Relaxed structures: ZnSe

Biaxial strain was applied to ZnSe in the (0001) plane. Positive strain is tensile. The atoms and the rest of the lattice relaxed, so that the only stress is the imposed one.

ZnSe (R3m), +0.5% biaxial strain in the (0001) plane, relaxed in PBEsol (VASP):
{"group": "R3m", "cell": {"a": 4.004, "c": 58.495}, "sites": [["Se", "3a", 0, 0, 0.0418], ["Se", "3a", 0, 0, 0.2083], ["Se", "3a", 0, 0, 0.3195], ["Se", "3a", 0, 0, 0.4307], ["Se", "3a", 0, 0, 0.5973], ["Se", "3a", 0, 0, 0.8195], ["Zn", "3a", 0, 0, 0.1665], ["Zn", "3a", 0, 0, 0.2777], ["Zn", "3a", 0, 0, 0.3889], ["Zn", "3a", 0, 0, 0.5555], ["Zn", "3a", 0, 0, 0.7777], ["Zn", "3a", 0, 0, 0]]}

ZnSe (R3m), +1% biaxial strain in the (0001) plane, relaxed in PBEsol (VASP):
{"group": "R3m", "cell": {"a": 4.024, "c": 58.31}, "sites": [["Se", "3a", 0, 0, 0.1804], ["Se", "3a", 0, 0, 0.4026], ["Se", "3a", 0, 0, 0.5693], ["Se", "3a", 0, 0, 0.6804], ["Se", "3a", 0, 0, 0.7916], ["Se", "3a", 0, 0, 0.9581], ["Zn", "3a", 0, 0, 0.0001], ["Zn", "3a", 0, 0, 0.2224], ["Zn", "3a", 0, 0, 0.4446], ["Zn", "3a", 0, 0, 0.6112], ["Zn", "3a", 0, 0, 0.7223], ["Zn", "3a", 0, 0, 0.8335]]}

ZnSe (R3m), +1.5% biaxial strain in the (0001) plane, relaxed in PBEsol (VASP):
{"group": "R3m", "cell": {"a": 4.044, "c": 58.125}, "sites": [["Se", "3a", 0, 0, 0.1804], ["Se", "3a", 0, 0, 0.4025], ["Se", "3a", 0, 0, 0.5692], ["Se", "3a", 0, 0, 0.6804], ["Se", "3a", 0, 0, 0.7916], ["Se", "3a", 0, 0, 0.958], ["Zn", "3a", 0, 0, 0.0002], ["Zn", "3a", 0, 0, 0.2224], ["Zn", "3a", 0, 0, 0.4447], ["Zn", "3a", 0, 0, 0.6112], ["Zn", "3a", 0, 0, 0.7224], ["Zn", "3a", 0, 0, 0.8336]]}

ZnSe (R3m), +1.5% biaxial strain in the (0001) plane, other dimensions held, relaxed in PBEsol (VASP):
{"group": "R3m", "cell": {"a": 4.044, "c": 58.683}, "sites": [["Se", "3a", 0, 0, 0.1805], ["Se", "3a", 0, 0, 0.4026], ["Se", "3a", 0, 0, 0.5693], ["Se", "3a", 0, 0, 0.6805], ["Se", "3a", 0, 0, 0.7916], ["Se", "3a", 0, 0, 0.9581], ["Zn", "3a", 0, 0, 0.0001], ["Zn", "3a", 0, 0, 0.2223], ["Zn", "3a", 0, 0, 0.4446], ["Zn", "3a", 0, 0, 0.6111], ["Zn", "3a", 0, 0, 0.7223], ["Zn", "3a", 0, 0, 0.8335]]}
